Relaxed structures: WTiO4

Films of WTiO4 with (100) faces were cut to different thicknesses. Each has the bulk's composition, and bare surfaces. The in-plane lattice was held at the bulk's, and all atoms relaxed.

The (100) surface of WTiO4 (I-4m2), 5.8 Å film, relaxed in PBEsol:
18
Lattice="3.8967 0 0 0 8.525 0 0 0 16.8968" pbc="T T F"
O 1.948 6.156 5.523
W 0 6.433 5.893
O 0 4.489 6.162
O 0 8.12 6.466
Ti 1.948 4.447 6.628
O 1.948 2.565 6.657
O 1.948 0.108 8.448
O 0 1.955 8.448
W 1.948 2.046 8.448
O 1.948 4.358 8.448
O 0 6.378 8.448
Ti 0 8.112 8.448
O 1.948 2.565 10.239
Ti 1.948 4.447 10.269
O 0 8.12 10.431
O 0 4.489 10.735
W 0 6.433 11.004
O 1.948 6.156 11.374
